Relaxed structures: Sn2PbSeTe2

Films of Sn2PbSeTe2 with (11-20) faces were cut to different thicknesses. Each has the bulk's composition, and bare surfaces. The in-plane lattice was held at the bulk's, and all atoms relaxed.

The (11-20) surface of Sn2PbSeTe2 (P3m1), 4.4 Å film, relaxed in PBEsol (VASP):
12
Lattice="10.8199 0 0 0 7.6142 0 0 0 15.1943" pbc="T T F"
Te 0.054 3.817 6.515
Te 7.211 6.292 6.492
Pb 5.362 3.708 6.629
Sn 1.85 6.476 6.634
Sn 9.056 1.279 6.768
Se 3.516 1.272 6.911
Se 3.516 5.079 8.284
Sn 9.056 5.086 8.426
Sn 1.85 2.669 8.56
Pb 5.362 7.515 8.566
Te 0.054 0.01 8.68
Te 7.211 2.485 8.702

The (11-20) surface of Sn2PbSeTe2 (P3m1), 6.6 Å film, relaxed in PBEsol (VASP):
18
Lattice="10.8199 0 0 0 7.6142 0 0 0 17.3886" pbc="T T F"
Te 7.154 6.177 6.472
Sn 9.189 1.444 6.584
Te 10.758 3.719 6.558
Pb 5.34 3.971 6.637
Se 3.439 1.134 6.704
Sn 2.098 6.568 6.659
Sn 1.813 2.483 8.694
Te 7.199 2.472 8.694
Se 3.486 5.026 8.694
Sn 8.956 5.037 8.694
Pb 5.372 7.541 8.694
Te 0.005 7.555 8.694
Se 3.439 1.134 10.684
Sn 2.098 6.568 10.729
Sn 9.189 1.444 10.804
Te 10.758 3.719 10.831
Pb 5.34 3.971 10.752
Te 7.154 6.177 10.916

The (11-20) surface of Sn2PbSeTe2 (P3m1), 8.8 Å film, relaxed in PBEsol (VASP):
24
Lattice="10.8199 0 0 0 7.6142 0 0 0 19.583" pbc="T T F"
Te 0.059 3.766 6.42
Te 7.154 6.29 6.354
Se 3.48 1.217 6.633
Sn 9.109 1.336 6.677
Pb 5.305 3.838 6.694
Sn 1.979 6.46 6.766
Sn 9.036 5.099 8.325
Sn 1.894 2.57 8.437
Pb 5.342 7.576 8.452
Se 3.517 5.047 8.601
Te 10.816 0.002 8.688
Te 7.227 2.485 8.656
Te 10.816 3.809 10.895
Te 7.227 6.293 10.927
Se 3.517 1.24 10.982
Pb 5.342 3.768 11.131
Sn 1.894 6.377 11.146
Sn 9.036 1.291 11.258
Sn 1.979 2.653 12.817
Pb 5.305 0.031 12.889
Se 3.48 5.024 12.95
Sn 9.109 5.143 12.906
Te 7.154 2.483 13.229
Te 0.059 7.573 13.163
